Relaxed structures from a DFT study of Pd on Zr's site in ZrO2 (P42/nmc)

They can include metastable forms and reference structures, such as a clean host or a free molecule. Learned potentials proposed many of the starting structures, and made any amorphous part.

A periodic cell (O40PdZr19, charge -2), relaxed in r2SCAN:
60
Lattice="3.6008 7.2017 -5.2272 3.6008 7.2017 5.2272 7.2017 -3.6008 -5.2272" pbc="T T T"
O 9.839 2.436 -8.185
O 8.127 4.484 -7.573
Zr 6.305 4.518 -6.483
Zr 9.829 4.588 -6.483
O 6.415 2.697 -5.529
O 9.881 2.757 -5.548
O 6.352 6.347 -5.475
O 9.853 6.37 -5.483
O 13.581 9.859 -5.515
O 11.657 8.115 -4.961
O 8.089 8.158 -5.035
O 8.19 0.912 -4.918
O 4.696 4.491 -4.913
O 8.104 4.542 -4.932
Zr 8.037 -0.899 -4.005
Zr 4.482 2.678 -3.892
Zr 8.113 2.732 -3.912
Zr 4.505 6.274 -3.9
Zr 8.043 6.407 -3.906
Zr 8.097 9.868 -3.9
Zr 11.681 9.919 -3.926
Zr 11.655 6.366 -3.843
O 6.304 -0.844 -2.877
O 6.305 2.638 -2.904
O 9.941 2.709 -2.921
O 6.301 6.09 -2.918
O 9.859 6.133 -2.9
O 6.24 9.889 -2.895
O 9.904 9.986 -2.885
O 2.666 2.694 -2.848
O 4.281 7.86 -2.456
O 8.197 8.098 -2.523
O 4.471 0.922 -2.355
O 8.114 0.97 -2.329
O 4.481 4.413 -2.284
O 8.095 4.368 -2.281
O 11.598 8.006 -2.321
O 8.109 11.71 -2.32
Zr 2.684 0.923 -1.301
Zr 6.292 0.972 -1.337
Zr 2.651 4.521 -1.286
Zr 9.915 4.477 -1.333
Zr 6.284 4.591 -1.31
Zr 9.768 8.119 -1.308
Pd 5.543 8.828 -1.311
Zr 6.304 11.743 -1.338
O 2.651 2.685 -0.26
O 6.294 2.76 -0.255
O 10.01 6.296 -0.317
O 6.508 10.07 -0.151
O 6.319 6.163 -0.078
O 0.914 0.871 0.24
O 4.351 4.495 0.314
O 8.282 4.493 0.299
O 8.309 8.089 0.329
O 4.503 8.161 0.285
Zr 4.581 6.292 1.284
Zr 8.046 6.323 1.283
O 6.317 6.286 2.428
O 4.523 8.073 2.859

A periodic cell (O40PdZr19), relaxed in r2SCAN:
60
Lattice="3.6008 7.2017 -5.2272 3.6008 7.2017 5.2272 7.2017 -3.6008 -5.2272" pbc="T T T"
O 9.944 2.794 -8.108
O 8.109 4.496 -7.57
Zr 10.009 4.48 -6.585
Zr 6.335 4.498 -6.498
O 6.215 2.672 -5.49
O 10 2.713 -5.493
O 9.996 6.23 -5.459
O 6.316 6.33 -5.54
O 13.487 9.924 -5.496
O 8.119 0.92 -4.983
O 8.088 4.465 -4.976
O 4.506 4.551 -4.992
O 8.161 8.056 -4.896
O 11.715 8.106 -4.945
Zr 8.17 -0.86 -3.904
Zr 8.113 2.691 -3.895
Zr 4.491 2.789 -3.941
Zr 8.064 6.241 -3.904
Zr 4.539 6.321 -3.917
Zr 11.677 6.349 -3.884
Zr 8.098 9.862 -3.907
Zr 11.722 9.899 -3.923
O 6.3 5.959 -3.012
O 6.329 10.242 -3.015
O 6.37 -1.027 -2.858
O 2.694 2.634 -2.922
O 9.935 2.638 -2.915
O 6.293 2.752 -2.911
O 9.864 6.418 -2.859
O 9.896 9.812 -2.873
O 4.426 4.427 -2.37
O 8.203 11.767 -2.369
O 4.574 0.855 -2.317
O 8.047 0.953 -2.342
O 8.184 4.443 -2.345
O 11.728 8.106 -2.346
O 4.74 8.098 -2.226
O 7.899 8.113 -2.215
Zr 2.712 0.893 -1.394
Zr 6.299 4.439 -1.399
Zr 9.844 8.112 -1.354
Zr 6.335 11.752 -1.399
Zr 2.697 4.483 -1.268
Zr 6.323 0.864 -1.233
Zr 9.909 4.527 -1.234
Pd 6.313 8.1 -0.899
O 6.26 6.188 -0.371
O 6.345 10.007 -0.362
O 2.699 2.655 -0.31
O 6.328 2.669 -0.263
O 9.825 6.359 -0.232
O 4.503 4.432 0.239
O 0.859 0.929 0.327
O 8.098 4.487 0.279
O 4.707 8.097 0.331
O 7.889 8.089 0.348
Zr 4.537 6.193 1.283
Zr 8.156 6.243 1.346
O 6.33 6.358 2.303
O 4.454 8.14 2.909

A periodic cell (O40PdZr19, charge +2), relaxed in r2SCAN:
60
Lattice="3.6008 7.2017 -5.2272 3.6008 7.2017 5.2272 7.2017 -3.6008 -5.2272" pbc="T T T"
O 9.843 2.572 -8.132
O 8.102 4.455 -7.612
Zr 6.291 4.495 -6.646
Zr 9.837 4.575 -6.503
O 6.017 6.209 -5.627
O 13.521 10.029 -5.487
O 6.353 2.845 -5.405
O 9.99 2.753 -5.448
O 9.932 6.373 -5.402
O 8.114 0.98 -4.959
O 8.159 4.575 -4.997
O 11.92 8.089 -4.991
O 8.01 8.072 -4.94
Zr 8.091 -0.827 -3.957
Zr 4.412 6.258 -3.991
Zr 8.15 2.784 -3.942
Zr 8.254 6.315 -3.874
Zr 8.073 9.85 -3.9
Zr 11.676 9.936 -3.916
Zr 4.632 2.701 -3.805
Zr 11.748 6.454 -3.75
O 6.339 6.513 -3.137
O 6.316 -0.921 -2.813
O 6.395 2.723 -2.778
O 9.944 2.72 -2.842
O 2.786 2.802 -2.847
O 9.957 6.326 -2.781
O 6.259 9.677 -2.808
O 9.883 9.873 -2.831
O 8.058 11.686 -2.461
O 8.136 0.863 -2.386
O 4.626 4.606 -2.416
O 8.136 4.58 -2.377
O 4.513 0.911 -2.293
O 4.348 7.833 -2.318
O 8.176 8.055 -2.258
O 11.702 8.088 -2.318
Pd 6.214 7.906 -1.771
Zr 2.778 4.559 -1.361
Zr 6.294 11.921 -1.353
Zr 6.335 0.876 -1.318
Zr 6.375 4.442 -1.256
Zr 9.975 4.618 -1.312
Zr 2.68 0.917 -1.224
Zr 9.902 8.205 -1.195
O 6.25 6.389 -0.47
O 6.353 2.621 -0.196
O 2.706 2.765 -0.219
O 9.944 6.335 -0.193
O 5.662 8.993 -0.157
O 4.596 4.457 0.21
O 7.72 11.491 0.193
O 0.922 0.952 0.287
O 8.022 4.554 0.255
O 4.467 8.205 0.277
O 8.329 8.188 0.369
Zr 4.548 6.22 1.253
Zr 8.153 6.385 1.276
O 6.328 6.275 2.225
O 4.555 8.17 2.877

A periodic cell (O40PdZr19, charge +2, atomic moments summing to 1.8 μB), relaxed in r2SCAN:
60
Lattice="3.6008 7.2017 -5.2272 3.6008 7.2017 5.2272 7.2017 -3.6008 -5.2272" pbc="T T T"
O 9.955 2.825 -8.075
O 10.006 6.118 -8.026
O 8.072 4.48 -7.59
Zr 6.292 4.486 -6.519
Zr 9.912 4.468 -6.527
O 6.287 6.298 -5.547
O 13.45 9.958 -5.465
O 6.215 2.705 -5.445
O 9.99 2.697 -5.447
O 9.971 6.237 -5.396
O 8.07 0.937 -5.018
O 4.414 4.517 -5.024
O 8.134 4.464 -5.019
O 11.776 8.075 -4.962
O 8.104 8.072 -4.879
Zr 8.156 -0.831 -3.938
Zr 8.103 2.7 -3.893
Zr 4.502 2.774 -3.898
Zr 8.049 6.232 -3.937
Zr 4.517 6.287 -3.949
Zr 8.087 9.917 -3.948
Zr 11.704 9.902 -3.928
Zr 11.619 6.351 -3.825
O 6.287 5.95 -3.013
O 6.318 10.253 -3.012
O 2.683 2.605 -2.939
O 9.913 2.622 -2.873
O 6.293 2.778 -2.873
O 9.801 6.487 -2.799
O 9.852 9.778 -2.846
O 8.019 0.957 -2.372
O 4.424 4.427 -2.392
O 8.189 4.447 -2.374
O 11.735 8.125 -2.363
O 8.181 11.778 -2.393
O 4.596 0.841 -2.296
O 4.796 8.077 -2.156
O 7.809 8.129 -2.153
Zr 2.703 0.902 -1.374
Zr 6.307 4.415 -1.407
Zr 6.299 11.791 -1.406
Zr 2.712 4.516 -1.293
Zr 9.896 8.136 -1.3
Zr 6.333 0.844 -1.202
Zr 9.874 4.559 -1.201
Pd 6.301 8.102 -0.881
O 6.271 6.265 -0.421
O 6.331 9.938 -0.422
O 2.718 2.706 -0.319
O 6.359 2.646 -0.236
O 9.835 6.367 -0.168
O 4.588 4.485 0.203
O 0.899 0.93 0.347
O 8.03 4.528 0.265
O 4.693 8.111 0.368
O 7.906 8.093 0.371
Zr 4.503 6.228 1.328
Zr 8.189 6.252 1.402
O 6.321 6.399 2.288
O 4.409 8.165 2.932

A periodic cell (O40PdZr19, charge +4, atomic moments summing to 1.8 μB), relaxed in r2SCAN:
60
Lattice="3.6008 7.2017 -5.2272 3.6008 7.2017 5.2272 7.2017 -3.6008 -5.2272" pbc="T T T"
O 9.835 2.7 -8.056
O 8.013 4.49 -7.66
Zr 6.222 4.471 -6.623
Zr 9.728 4.532 -6.581
O 5.94 6.226 -5.69
O 6.319 2.838 -5.366
O 10.117 2.851 -5.384
O 13.47 10.011 -5.444
O 10.059 6.22 -5.313
O 8.107 4.566 -5.073
O 8.169 1.03 -4.97
O 8.065 8.006 -5.003
O 11.893 8.06 -4.964
Zr 8.098 -0.786 -3.977
Zr 4.387 6.249 -4.033
Zr 8.102 2.81 -3.916
Zr 8.275 6.274 -3.899
Zr 8.073 9.819 -3.949
Zr 11.652 9.947 -3.912
Zr 4.61 2.698 -3.794
Zr 11.655 6.534 -3.616
O 6.334 6.505 -3.246
O 6.25 9.647 -2.859
O 6.317 -0.988 -2.771
O 9.863 2.68 -2.771
O 2.759 2.774 -2.841
O 9.853 9.861 -2.813
O 6.378 2.688 -2.742
O 9.889 6.422 -2.664
O 8.007 11.683 -2.488
O 8.102 0.796 -2.37
O 4.615 4.615 -2.433
O 8.117 4.577 -2.423
O 4.519 0.863 -2.315
O 8.134 8.105 -2.335
O 11.724 8.158 -2.283
O 4.423 7.792 -2.247
Pd 6.273 7.833 -1.85
Zr 6.323 0.795 -1.273
Zr 2.655 0.914 -1.301
Zr 6.362 4.35 -1.27
Zr 2.821 4.584 -1.318
Zr 6.239 11.886 -1.315
Zr 9.911 4.621 -1.241
Zr 9.876 8.219 -1.167
O 6.391 6.39 -0.612
O 5.98 9.057 -0.325
O 6.353 2.578 -0.174
O 2.726 2.76 -0.24
O 9.935 6.375 -0.138
O 4.626 4.484 0.193
O 8.015 4.563 0.222
O 7.732 11.501 0.18
O 0.876 0.963 0.286
O 8.263 8.195 0.337
O 5.055 8.42 0.397
Zr 8.147 6.39 1.299
Zr 4.442 6.175 1.378
O 6.283 6.337 2.179
O 4.447 8.16 2.825

A periodic cell (O40PdZr19, charge -4), relaxed in r2SCAN:
60
Lattice="3.6008 7.2017 -5.2272 3.6008 7.2017 5.2272 7.2017 -3.6008 -5.2272" pbc="T T T"
O 9.862 2.13 -8.372
O 8.293 4.421 -7.608
Zr 6.412 4.491 -6.514
Zr 9.925 4.628 -6.324
O 6.625 2.629 -5.75
O 9.638 2.675 -5.68
O 13.658 9.919 -5.524
O 6.369 6.29 -5.406
O 9.829 6.49 -5.398
O 11.628 8.227 -5.105
O 8.118 0.769 -5.005
O 8.043 8.136 -5.03
O 4.815 4.374 -4.874
O 8.13 4.578 -4.915
O 4.84 8.123 -4.725
Zr 8.081 2.67 -4.024
Zr 11.63 6.441 -4.037
Zr 8.143 9.922 -4.034
Zr 4.557 6.224 -3.922
Zr 8.047 6.431 -3.873
Zr 11.709 9.946 -3.924
Zr 8.161 -0.896 -3.826
Zr 4.353 2.666 -3.84
O 6.263 2.482 -3.107
O 9.905 10.264 -3.054
O 6.447 10.365 -3.069
O 9.875 2.683 -2.971
O 6.335 -0.812 -2.805
O 2.51 2.58 -2.836
O 6.321 6.131 -2.824
O 9.861 6.12 -2.809
O 11.506 8.061 -2.466
O 8.288 8.183 -2.549
O 4.447 0.952 -2.357
O 8.106 1.013 -2.408
O 4.118 7.577 -2.367
O 4.491 4.305 -2.264
O 7.978 4.291 -2.319
O 8.169 11.963 -2.176
Zr 6.299 1.02 -1.429
Zr 9.773 4.413 -1.418
Zr 2.578 4.506 -1.372
Pd 5.434 8.786 -1.415
Zr 6.288 11.719 -1.383
Zr 9.807 7.952 -1.253
Zr 2.695 0.901 -1.206
Zr 6.22 4.747 -1.181
O 6.191 2.784 -0.396
O 2.823 2.742 -0.33
O 9.961 6.142 -0.214
O 6.355 10.105 -0.089
O 6.329 6.375 -0.004
O 8.113 4.502 0.219
O 4.478 4.644 0.301
O 8.365 8.112 0.324
O 4.063 8.083 0.662
Zr 8.14 6.329 1.292
Zr 4.66 6.324 1.494
O 6.482 6.259 2.504
O 4.508 7.806 3.159

A periodic cell (O40PdZr19, charge -3, atomic moments summing to 1 μB), relaxed in r2SCAN:
60
Lattice="3.6008 7.2017 -5.2272 3.6008 7.2017 5.2272 7.2017 -3.6008 -5.2272" pbc="T T T"
O 9.841 2.237 -8.312
O 8.186 4.444 -7.577
Zr 6.361 4.515 -6.472
Zr 9.867 4.627 -6.422
O 9.703 2.725 -5.657
O 6.522 2.678 -5.588
O 13.655 9.851 -5.573
O 6.37 6.357 -5.462
O 9.832 6.428 -5.448
O 11.621 8.14 -4.989
O 8.085 8.184 -5.02
O 8.152 0.85 -4.92
O 4.804 4.457 -4.889
O 8.106 4.579 -4.907
Zr 8.109 2.712 -3.953
Zr 8.071 -0.918 -3.949
Zr 4.434 2.697 -3.853
Zr 4.498 6.271 -3.937
Zr 8.039 6.438 -3.893
Zr 11.644 6.37 -3.899
Zr 8.102 9.922 -3.928
Zr 11.672 9.918 -3.917
O 9.94 2.7 -2.987
O 6.295 10.058 -2.957
O 6.299 2.623 -2.942
O 6.29 6.096 -2.905
O 9.854 6.125 -2.881
O 9.901 10.01 -2.904
O 6.318 -0.808 -2.839
O 2.619 2.649 -2.828
O 4.161 7.785 -2.503
O 8.187 8.117 -2.511
O 4.474 0.945 -2.343
O 8.113 1.012 -2.335
O 8.081 4.338 -2.264
O 4.481 4.353 -2.261
O 11.56 7.979 -2.342
O 8.149 11.765 -2.291
Zr 6.301 1.011 -1.352
Zr 6.302 11.698 -1.361
Zr 2.695 0.935 -1.28
Zr 2.612 4.51 -1.316
Zr 9.896 4.463 -1.35
Zr 6.271 4.631 -1.301
Zr 9.764 8.091 -1.296
Pd 5.541 8.771 -1.322
O 2.69 2.7 -0.27
O 6.283 2.792 -0.268
O 9.958 6.267 -0.283
O 6.349 6.208 -0.065
O 6.46 10.132 -0.068
O 0.968 0.895 0.257
O 8.285 4.476 0.303
O 4.374 4.557 0.304
O 8.328 8.12 0.342
O 4.299 8.099 0.387
Zr 8.108 6.329 1.27
Zr 4.638 6.301 1.368
O 6.393 6.275 2.449
O 4.531 8.006 2.915

A periodic cell (O40PdZr19, charge -1, atomic moments summing to 1 μB), relaxed in r2SCAN:
60
Lattice="3.6008 7.2017 -5.2272 3.6008 7.2017 5.2272 7.2017 -3.6008 -5.2272" pbc="T T T"
O 9.939 2.766 -8.087
O 8.137 4.528 -7.552
Zr 6.366 4.484 -6.496
Zr 10.036 4.495 -6.535
O 6.238 2.66 -5.509
O 9.92 2.689 -5.494
O 6.316 6.327 -5.546
O 9.912 6.298 -5.484
O 13.496 9.904 -5.479
O 4.528 4.532 -4.976
O 8.115 8.088 -4.994
O 8.137 0.903 -4.944
O 8.077 4.478 -4.946
O 11.674 8.117 -4.927
Zr 4.496 2.753 -3.951
Zr 8.196 -0.876 -3.889
Zr 8.136 2.697 -3.896
Zr 4.536 6.313 -3.898
Zr 8.083 6.306 -3.92
Zr 11.68 6.327 -3.901
Zr 8.127 9.845 -3.915
Zr 11.742 9.908 -3.911
O 6.316 5.976 -3.015
O 6.363 10.213 -2.995
O 6.383 -0.987 -2.859
O 2.693 2.611 -2.933
O 6.297 2.731 -2.921
O 9.938 2.655 -2.895
O 9.887 6.318 -2.863
O 9.927 9.892 -2.876
O 4.582 0.875 -2.368
O 4.425 4.416 -2.361
O 8.052 8.101 -2.408
O 8.083 0.953 -2.325
O 8.166 4.415 -2.313
O 11.707 8.091 -2.335
O 8.212 11.795 -2.345
O 4.704 8.093 -2.22
Zr 2.752 0.887 -1.388
Zr 6.286 4.458 -1.397
Zr 9.822 8.096 -1.378
Zr 6.366 11.739 -1.38
Zr 6.331 0.9 -1.267
Zr 2.68 4.485 -1.252
Zr 9.918 4.512 -1.248
Pd 6.309 8.092 -0.887
O 6.188 6.181 -0.355
O 2.67 2.65 -0.31
O 6.308 2.692 -0.265
O 9.847 6.347 -0.251
O 6.303 10.012 -0.322
O 4.455 4.443 0.257
O 8.12 4.495 0.293
O 7.985 8.081 0.277
O 0.843 0.914 0.362
O 4.402 8.101 0.371
Zr 4.537 6.222 1.289
Zr 8.191 6.259 1.342
O 6.352 6.379 2.276
O 4.491 8.101 2.961

A periodic cell (O40PdZr19, charge +1, atomic moments summing to 0.9 μB), relaxed in r2SCAN:
60
Lattice="3.6008 7.2017 -5.2272 3.6008 7.2017 5.2272 7.2017 -3.6008 -5.2272" pbc="T T T"
O 9.954 2.804 -8.096
O 8.098 4.487 -7.58
Zr 9.971 4.471 -6.557
Zr 6.324 4.489 -6.51
O 6.222 2.684 -5.471
O 9.997 2.704 -5.472
O 6.311 6.316 -5.547
O 13.473 9.929 -5.487
O 9.98 6.23 -5.434
O 8.101 0.925 -5.001
O 4.468 4.533 -5.011
O 8.114 4.458 -5.001
O 11.739 8.092 -4.954
O 8.148 8.063 -4.893
Zr 8.168 -0.851 -3.923
Zr 8.114 2.692 -3.891
Zr 4.496 2.778 -3.929
Zr 8.064 6.228 -3.931
Zr 4.532 6.301 -3.939
Zr 11.652 6.346 -3.865
Zr 8.099 9.892 -3.942
Zr 11.716 9.898 -3.93
O 6.3 5.942 -3.019
O 6.332 10.252 -3.018
O 2.691 2.618 -2.931
O 9.93 2.611 -2.89
O 6.298 2.778 -2.891
O 9.875 9.788 -2.865
O 6.391 -1.055 -2.834
O 9.836 6.451 -2.835
O 8.037 0.949 -2.357
O 4.429 4.426 -2.381
O 8.194 4.444 -2.361
O 11.736 8.107 -2.353
O 8.201 11.77 -2.383
O 4.588 0.853 -2.321
O 4.78 8.093 -2.214
O 7.846 8.11 -2.195
Zr 2.714 0.895 -1.395
Zr 6.307 4.435 -1.41
Zr 6.327 11.76 -1.41
Zr 2.707 4.497 -1.281
Zr 9.88 8.119 -1.324
Zr 6.328 0.856 -1.218
Zr 9.902 4.535 -1.22
Pd 6.316 8.097 -0.919
O 6.259 6.239 -0.357
O 6.35 9.953 -0.353
O 2.711 2.672 -0.317
O 6.346 2.664 -0.258
O 9.841 6.358 -0.206
O 4.547 4.457 0.217
O 0.871 0.924 0.327
O 8.075 4.501 0.27
O 4.69 8.106 0.319
O 7.919 8.085 0.335
Zr 4.531 6.213 1.296
Zr 8.178 6.244 1.367
O 6.333 6.376 2.294
O 4.438 8.142 2.902

A periodic cell (O40PdZr19, charge +3, atomic moments summing to 0.9 μB), relaxed in r2SCAN:
60
Lattice="3.6008 7.2017 -5.2272 3.6008 7.2017 5.2272 7.2017 -3.6008 -5.2272" pbc="T T T"
O 9.812 2.634 -8.079
O 8.032 4.478 -7.66
Zr 6.244 4.485 -6.622
Zr 9.764 4.53 -6.598
O 5.961 6.229 -5.664
O 13.487 10.011 -5.457
O 6.329 2.835 -5.379
O 10.088 2.839 -5.396
O 10.062 6.231 -5.338
O 8.108 4.569 -5.058
O 8.078 8.004 -4.998
O 11.892 8.078 -4.956
O 8.171 1.006 -4.937
Zr 4.384 6.271 -3.992
Zr 8.075 -0.811 -3.943
Zr 8.118 2.805 -3.927
Zr 8.265 6.273 -3.892
Zr 8.084 9.809 -3.94
Zr 11.65 9.953 -3.916
Zr 4.622 2.711 -3.786
Zr 11.66 6.538 -3.638
O 6.334 6.514 -3.211
O 2.757 2.798 -2.857
O 6.267 9.657 -2.87
O 6.279 -0.944 -2.797
O 6.39 2.683 -2.754
O 9.886 2.683 -2.795
O 9.862 9.871 -2.821
O 9.905 6.374 -2.695
O 8.026 11.685 -2.48
O 4.615 4.611 -2.422
O 8.114 4.573 -2.414
O 8.115 0.782 -2.339
O 4.498 0.891 -2.314
O 4.369 7.827 -2.251
O 8.179 8.077 -2.321
O 11.703 8.131 -2.265
Pd 6.269 7.879 -1.851
Zr 6.31 0.813 -1.287
Zr 2.653 0.908 -1.291
Zr 6.361 4.411 -1.257
Zr 2.803 4.567 -1.314
Zr 9.924 4.616 -1.26
Zr 6.262 11.899 -1.324
Zr 9.87 8.21 -1.176
O 6.335 6.378 -0.537
O 5.956 9.08 -0.338
O 6.341 2.6 -0.188
O 2.721 2.734 -0.25
O 9.927 6.365 -0.158
O 4.587 4.46 0.202
O 8.037 4.549 0.224
O 7.74 11.506 0.187
O 0.87 0.961 0.285
O 8.264 8.208 0.343
O 5.052 8.415 0.405
Zr 4.471 6.17 1.324
Zr 8.111 6.394 1.258
O 6.285 6.308 2.203
O 4.472 8.154 2.829

A periodic cell (O40PdZr19, charge +6, atomic moments summing to 1.8 μB), relaxed in r2SCAN:
60
Lattice="3.6008 7.2017 -5.2272 3.6008 7.2017 5.2272 7.2017 -3.6008 -5.2272" pbc="T T T"
O 9.806 2.705 -8.008
O 9.956 6.182 -7.952
O 8 4.539 -7.665
Zr 6.2 4.432 -6.559
Zr 9.737 4.499 -6.581
O 5.898 6.298 -5.685
O 13.418 10.012 -5.428
O 6.19 2.7 -5.306
O 10.109 2.859 -5.336
O 10.049 6.17 -5.279
O 8.204 1.044 -5.07
O 8.015 4.527 -5.096
O 8.072 7.982 -5.074
O 11.923 7.974 -5.032
Zr 8.096 -0.74 -3.986
Zr 4.283 6.309 -4.049
Zr 8.088 9.817 -3.962
Zr 8.118 2.788 -3.903
Zr 8.352 6.254 -3.917
Zr 11.656 9.881 -3.919
Zr 4.66 2.874 -3.698
Zr 11.712 6.419 -3.671
O 6.312 6.571 -3.438
O 2.793 2.786 -2.787
O 6.235 9.63 -2.841
O 9.872 9.906 -2.763
O 6.425 2.73 -2.676
O 9.856 2.745 -2.738
O 9.968 6.388 -2.652
O 8.114 0.844 -2.45
O 8.006 11.688 -2.482
O 4.615 0.887 -2.426
O 4.644 4.652 -2.448
O 8.096 4.66 -2.44
O 8.185 8.071 -2.41
O 11.747 8.147 -2.383
O 4.431 7.729 -2.254
Pd 6.303 7.793 -1.982
Zr 2.757 0.954 -1.363
Zr 6.365 0.757 -1.27
Zr 2.829 4.605 -1.269
Zr 10.003 8.221 -1.311
Zr 6.247 11.912 -1.34
Zr 6.384 4.308 -1.22
Zr 9.889 4.683 -1.206
O 6.492 6.357 -0.759
O 2.748 2.757 -0.206
O 6.313 8.79 -0.222
O 6.354 2.523 -0.11
O 9.72 6.568 -0.069
O 4.651 4.51 0.191
O 8.016 4.53 0.232
O 7.767 11.557 0.17
O 0.7 1.046 0.31
O 5.154 8.281 0.441
O 7.54 8.361 0.391
Zr 4.443 6.224 1.422
Zr 8.138 6.269 1.404
O 6.284 6.354 2.264
O 4.47 8.162 2.885

A periodic cell (O40PdZr19, charge +5, atomic moments summing to 0.9 μB), relaxed in r2SCAN:
60
Lattice="3.6008 7.2017 -5.2272 3.6008 7.2017 5.2272 7.2017 -3.6008 -5.2272" pbc="T T T"
O 9.829 2.702 -8.025
O 8.011 4.542 -7.669
Zr 6.197 4.459 -6.571
Zr 9.742 4.504 -6.581
O 5.852 6.267 -5.74
O 10.105 2.853 -5.354
O 13.437 10.012 -5.442
O 6.192 2.706 -5.314
O 10.041 6.175 -5.287
O 8.211 1.036 -5.058
O 8.017 4.529 -5.09
O 8.088 7.986 -5.07
O 11.93 7.975 -5.023
Zr 4.359 6.323 -4.051
Zr 8.118 -0.741 -3.971
Zr 8.074 9.808 -3.953
Zr 8.12 2.79 -3.9
Zr 8.301 6.258 -3.903
Zr 11.678 9.88 -3.925
Zr 4.646 2.874 -3.7
Zr 11.697 6.421 -3.667
O 6.326 6.621 -3.403
O 9.873 2.726 -2.758
O 2.782 2.79 -2.791
O 6.239 9.656 -2.832
O 9.88 9.897 -2.79
O 6.363 -1.016 -2.737
O 6.414 2.724 -2.696
O 9.945 6.399 -2.661
O 8.009 11.679 -2.493
O 4.605 0.866 -2.415
O 8.11 0.856 -2.437
O 4.642 4.637 -2.438
O 8.113 4.62 -2.436
O 8.176 8.091 -2.375
O 11.747 8.151 -2.374
O 4.441 7.746 -2.227
Pd 6.304 7.796 -1.906
Zr 2.734 0.907 -1.354
Zr 6.351 0.758 -1.264
Zr 2.833 4.586 -1.282
Zr 10.001 8.235 -1.31
Zr 6.257 11.91 -1.344
Zr 6.389 4.311 -1.233
Zr 9.89 4.68 -1.209
O 6.475 6.333 -0.719
O 2.743 2.733 -0.215
O 6.302 8.833 -0.187
O 6.373 2.529 -0.13
O 9.712 6.573 -0.084
O 4.634 4.49 0.187
O 8.033 4.526 0.23
O 7.766 11.552 0.174
O 0.695 1.054 0.314
O 7.542 8.376 0.406
O 5.133 8.296 0.46
Zr 4.451 6.211 1.389
Zr 8.139 6.274 1.385
O 6.286 6.345 2.209
O 4.459 8.17 2.885

A periodic cell (O40PdZr19, charge +5, atomic moments summing to 2.7 μB), relaxed in r2SCAN:
60
Lattice="3.6008 7.2017 -5.2272 3.6008 7.2017 5.2272 7.2017 -3.6008 -5.2272" pbc="T T T"
O 9.809 2.696 -8.033
O 8.005 4.494 -7.665
Zr 6.228 4.463 -6.614
Zr 9.729 4.519 -6.591
O 5.942 6.239 -5.665
O 10.109 2.855 -5.357
O 13.448 10.018 -5.419
O 6.312 2.843 -5.348
O 10.072 6.207 -5.297
O 8.102 4.569 -5.09
O 8.156 1.04 -4.976
O 8.045 7.995 -5.007
O 11.891 8.054 -4.968
Zr 8.079 -0.784 -3.983
Zr 4.313 6.242 -4.041
Zr 8.094 9.824 -3.959
Zr 8.101 2.82 -3.924
Zr 8.346 6.269 -3.915
Zr 11.631 9.942 -3.897
Zr 4.632 2.696 -3.786
Zr 11.688 6.525 -3.615
O 6.324 6.534 -3.334
O 6.249 9.606 -2.875
O 6.308 -0.99 -2.759
O 2.781 2.773 -2.819
O 9.847 9.876 -2.778
O 6.397 2.685 -2.712
O 9.834 2.712 -2.736
O 9.928 6.41 -2.653
O 7.99 11.686 -2.479
O 8.113 0.766 -2.374
O 8.084 4.64 -2.437
O 4.635 4.659 -2.443
O 8.158 8.079 -2.369
O 4.53 0.871 -2.315
O 4.41 7.773 -2.281
O 11.729 8.153 -2.288
Pd 6.28 7.828 -1.938
Zr 6.341 0.781 -1.279
Zr 2.674 0.937 -1.297
Zr 2.82 4.601 -1.301
Zr 6.227 11.894 -1.303
Zr 6.356 4.324 -1.244
Zr 9.911 4.628 -1.242
Zr 9.878 8.215 -1.165
O 6.432 6.409 -0.675
O 5.999 9.001 -0.358
O 2.731 2.779 -0.225
O 6.326 2.555 -0.14
O 9.923 6.375 -0.124
O 4.647 4.507 0.195
O 7.992 4.558 0.22
O 7.709 11.497 0.188
O 0.864 0.969 0.275
O 8.262 8.198 0.335
O 5.089 8.387 0.384
Zr 8.141 6.389 1.309
Zr 4.42 6.185 1.422
O 6.276 6.348 2.194
O 4.457 8.151 2.825

A periodic cell (O40PdZr19, charge +5, atomic moments summing to 0.9 μB), relaxed in r2SCAN:
60
Lattice="3.6008 7.2017 -5.2272 3.6008 7.2017 5.2272 7.2017 -3.6008 -5.2272" pbc="T T T"
O 9.969 2.854 -8.037
O 9.977 6.057 -8.02
O 7.983 4.448 -7.702
Zr 6.178 4.446 -6.64
Zr 9.634 4.476 -6.511
O 6.183 6.202 -5.581
O 6.3 2.756 -5.467
O 13.562 9.953 -5.454
O 9.951 2.699 -5.373
O 9.87 6.278 -5.355
O 8.079 0.989 -5.066
O 8.083 4.513 -5.082
O 11.896 7.988 -5.016
O 8.001 8.088 -5.049
O 4.733 8.081 -4.69
Zr 4.402 6.077 -4.057
Zr 8.063 -0.739 -3.992
Zr 8.002 2.741 -3.983
Zr 8.085 6.329 -3.991
Zr 8.121 9.856 -3.981
Zr 4.553 2.52 -3.944
Zr 11.714 9.884 -3.918
Zr 11.643 6.368 -3.746
O 6.122 6.773 -3.067
O 2.739 2.594 -2.916
O 6.217 9.693 -2.865
O 9.901 9.823 -2.871
O 6.297 2.65 -2.777
O 9.733 2.694 -2.764
O 9.85 6.356 -2.792
O 4.56 4.545 -2.489
O 7.932 4.66 -2.509
O 7.961 11.644 -2.498
O 4.515 0.741 -2.366
O 8.061 0.802 -2.44
O 8.169 8.14 -2.425
O 11.8 8.114 -2.421
Pd 6.408 8.128 -1.682
Zr 9.711 4.508 -1.412
Zr 6.296 0.768 -1.317
Zr 2.696 0.909 -1.323
Zr 6.27 4.296 -1.292
Zr 2.794 4.571 -1.333
Zr 9.963 8.1 -1.274
Zr 6.213 11.704 -1.311
O 4.564 8.127 -1.071
O 6.655 6.515 -0.541
O 6.603 9.577 -0.392
O 2.746 2.799 -0.269
O 6.349 2.547 -0.201
O 10.191 6.112 -0.249
O 8.027 4.485 0.125
O 7.928 11.513 0.114
O 4.699 4.567 0.16
O 8.59 7.95 0.356
O 4.639 8.092 0.356
Zr 8.118 6.23 1.339
Zr 4.322 6.211 1.438
O 6.241 6.265 2.185
O 4.417 8.056 2.908
